Relaxed structures: MnGaAl

In MnGaAl, every Mn atom was replaced by Fe or Co. Each began in the structure of MnGaAl, and the atoms and the lattice relaxed within its symmetry.

MnGaAl (P42/mmc), spin-polarized, relaxed in PBEsol (GPAW):
{"group": "P4_2/mmc", "cell": {"a": 4.213, "c": 5.26}, "sites": [["Al", "2d", 0, 0.5, 0.5], ["Ga", "2c", 0, 0.5, 0], ["Mn", "2e", 0, 0, 0.25]]}

MnGaAl (P42/mmc), spin-polarized, relaxed in AM05 (VASP):
{"group": "P4_2/mmc", "cell": {"a": 4.197, "c": 5.236}, "sites": [["Al", "2d", 0, 0.5, 0.5], ["Ga", "2c", 0, 0.5, 0], ["Mn", "2e", 0, 0, 0.25]]}

MnGaAl (P42/mmc), spin-polarized, relaxed in BEEF-vdW (VASP):
{"group": "P4_2/mmc", "cell": {"a": 4.279, "c": 5.307}, "sites": [["Al", "2d", 0, 0.5, 0.5], ["Ga", "2c", 0, 0.5, 0], ["Mn", "2e", 0, 0, 0.25]]}

FeGaAl (P42/mmc), spin-polarized, not the ground state, relaxed in PBEsol (GPAW):
{"group": "P4_2/mmc", "cell": {"a": 4.153, "c": 5.216}, "sites": [["Al", "2d", 0, 0.5, 0.5], ["Fe", "2e", 0, 0, 0.25], ["Ga", "2c", 0, 0.5, 0]]}

CoGaAl (P42/mmc), relaxed in PBEsol (GPAW):
{"group": "P4_2/mmc", "cell": {"a": 4.086, "c": 5.261}, "sites": [["Al", "2d", 0, 0.5, 0.5], ["Co", "2e", 0, 0, 0.25], ["Ga", "2c", 0, 0.5, 0]]}

CoGaAl (P42/mmc), relaxed in AM05 (VASP):
{"group": "P4_2/mmc", "cell": {"a": 4.067, "c": 5.235}, "sites": [["Al", "2d", 0, 0.5, 0.5], ["Co", "2e", 0, 0, 0.25], ["Ga", "2c", 0, 0.5, 0]]}

CoGaAl (P42/mmc), relaxed in BEEF-vdW (VASP):
{"group": "P4_2/mmc", "cell": {"a": 4.132, "c": 5.313}, "sites": [["Al", "2d", 0, 0.5, 0.5], ["Co", "2e", 0, 0, 0.25], ["Ga", "2c", 0, 0.5, 0]]}
